Relaxed structures: AgCuO

Films of AgCuO with (100) faces were cut to different thicknesses. Each has the bulk's composition, and bare surfaces. Indices refer to the conventional cell of the ordered crystal (P4322). The in-plane lattice was held at the bulk's, and all atoms relaxed.

AgCuO (P4322), relaxed in PBEsol (VASP):
{"group": "P4_322", "cell": {"a": 4.398, "c": 9.298}, "sites": [["Ag", "4c", 0.2813, 0.2813, 0.125], ["Cu", "4c", 0.2112, 0.2112, 0.625], ["O", "4a", 0, 0.4438, 0.5]]}

AgCuO (P4322), relaxed in optB88-vdW (SIESTA):
{"group": "P4_322", "cell": {"a": 4.438, "c": 9.674}, "sites": [["Ag", "4c", 0.283, 0.283, 0.125], ["Cu", "4c", 0.2089, 0.2089, 0.625], ["O", "4a", 0, 0.4397, 0.5]]}

The (100) surface of AgCuO (P4322), 4.4 Å film, relaxed in PBEsol (VASP):
12
Lattice="4.3979 0 0 0 9.2971 0 0 0 16.9035" pbc="T T F"
O 0 6.973 6.492
Cu 3.514 5.84 7.504
Cu 0.884 8.106 7.504
Ag 3.346 1.443 7.784
Ag 1.052 3.206 7.784
O 1.882 0 8.452
O 2.516 4.649 8.452
Ag 1.052 6.091 9.119
Ag 3.346 7.855 9.119
Cu 0.884 1.191 9.399
Cu 3.514 3.457 9.399
O 0 2.324 10.412

The (100) surface of AgCuO (P4322), 4.4 Å film, relaxed in optB88-vdW (SIESTA):
12
Lattice="4.4344 0 0 0 9.6863 0 0 0 16.9035" pbc="T T F"
O 0 7.265 6.532
Cu 3.529 6.09 7.525
Cu 0.905 8.439 7.525
Ag 3.374 1.485 7.698
Ag 1.06 3.359 7.698
O 1.913 0 8.452
O 2.521 4.843 8.452
Ag 1.06 6.328 9.206
Ag 3.374 8.202 9.206
Cu 0.905 1.247 9.379
Cu 3.529 3.596 9.379
O 0 2.422 10.371

The (100) surface of AgCuO (P4322), 8.8 Å film, relaxed in PBEsol (VASP):
24
Lattice="4.3979 0 0 0 9.2971 0 0 0 21.3011" pbc="T T F"
O 0 6.973 6.629
Cu 3.637 5.739 7.586
Cu 0.761 8.207 7.586
Ag 3.42 1.417 7.672
Ag 0.977 3.232 7.672
O 1.845 0.106 8.405
O 2.553 4.542 8.405
Cu 0.913 1.233 9.472
Cu 3.485 3.416 9.472
Ag 1.278 5.811 9.478
Ag 3.12 8.135 9.478
O 0 2.324 10.619
O 0 6.973 10.682
Ag 3.12 1.162 11.824
Ag 1.278 3.486 11.824
Cu 3.485 5.881 11.829
Cu 0.913 8.064 11.829
O 2.553 4.755 12.896
O 1.845 9.191 12.896
Ag 0.977 6.065 13.629
Ag 3.42 7.88 13.629
Cu 0.761 1.09 13.715
Cu 3.637 3.558 13.715
O 0 2.324 14.672

The (100) surface of AgCuO (P4322), 8.8 Å film, relaxed in optB88-vdW (SIESTA):
24
Lattice="4.4344 0 0 0 9.6863 0 0 0 21.3011" pbc="T T F"
O 0 7.265 6.653
Ag 3.429 1.486 7.581
Ag 1.005 3.357 7.581
Cu 3.647 5.984 7.576
Cu 0.787 8.546 7.576
O 1.85 0.131 8.382
O 2.584 4.713 8.382
Cu 0.914 1.28 9.468
Cu 3.521 3.563 9.468
Ag 1.316 6.022 9.522
Ag 3.118 8.508 9.522
O 0 2.422 10.614
O 0 7.265 10.687
Ag 3.118 1.178 11.779
Ag 1.316 3.665 11.779
Cu 3.521 6.123 11.833
Cu 0.914 8.406 11.833
O 2.584 4.974 12.919
O 1.85 9.556 12.919
Cu 0.787 1.141 13.725
Cu 3.647 3.702 13.725
Ag 1.005 6.329 13.72
Ag 3.429 8.2 13.72
O 0 2.422 14.648

The (100) surface of AgCuO (P4322), 13.2 Å film, relaxed in PBEsol (VASP):
36
Lattice="4.3979 0 0 0 9.2971 0 0 0 25.6987" pbc="T T F"
O 0 6.973 6.658
Cu 3.642 5.734 7.611
Cu 0.756 8.211 7.611
Ag 3.432 1.408 7.672
Ag 0.965 3.241 7.672
O 1.856 0.106 8.411
O 2.541 4.542 8.411
Cu 0.925 1.23 9.478
Cu 3.473 3.419 9.478
Ag 1.285 5.803 9.522
Ag 3.113 8.142 9.522
O 0 2.324 10.624
O 0 6.973 10.723
Ag 3.103 1.124 11.722
Ag 1.295 3.525 11.722
Cu 3.576 5.803 11.822
Cu 0.822 8.142 11.822
O 1.757 0 12.849
O 2.641 4.649 12.849
Cu 0.822 1.155 13.877
Cu 3.576 3.494 13.877
Ag 1.295 5.773 13.977
Ag 3.103 8.173 13.977
O 0 2.324 14.976
O 0 6.973 15.075
Ag 3.113 1.155 16.177
Ag 1.285 3.494 16.177
Cu 3.473 5.878 16.22
Cu 0.925 8.067 16.22
O 2.541 4.755 17.287
O 1.856 9.191 17.287
Ag 0.965 6.056 18.027
Ag 3.432 7.889 18.027
Cu 0.756 1.086 18.087
Cu 3.642 3.563 18.087
O 0 2.324 19.04

The (100) surface of AgCuO (P4322), 13.2 Å film, relaxed in optB88-vdW (SIESTA):
36
Lattice="4.4344 0 0 0 9.6863 0 0 0 25.6987" pbc="T T F"
O 0 7.265 6.66
Ag 3.434 1.482 7.556
Ag 1 3.361 7.556
Cu 3.645 5.982 7.577
Cu 0.789 8.547 7.577
O 1.87 0.122 8.37
O 2.564 4.721 8.37
Cu 0.925 1.276 9.443
Cu 3.509 3.567 9.443
Ag 1.321 6.033 9.543
Ag 3.113 8.496 9.543
O 0 2.422 10.585
O 0 7.265 10.731
Ag 3.119 1.173 11.695
Ag 1.315 3.67 11.695
Cu 3.599 6.051 11.821
Cu 0.835 8.478 11.821
O 1.764 0 12.849
O 2.67 4.843 12.849
Cu 0.835 1.208 13.878
Cu 3.599 3.635 13.878
Ag 1.315 6.017 14.004
Ag 3.119 8.513 14.004
O 0 2.422 14.968
O 0 7.265 15.114
Ag 3.113 1.19 16.156
Ag 1.321 3.653 16.156
Cu 3.509 6.119 16.256
Cu 0.925 8.411 16.256
O 2.564 4.965 17.329
O 1.87 9.564 17.329
Cu 0.789 1.139 18.121
Cu 3.645 3.704 18.121
Ag 1 6.325 18.143
Ag 3.434 8.204 18.143
O 0 2.422 19.039
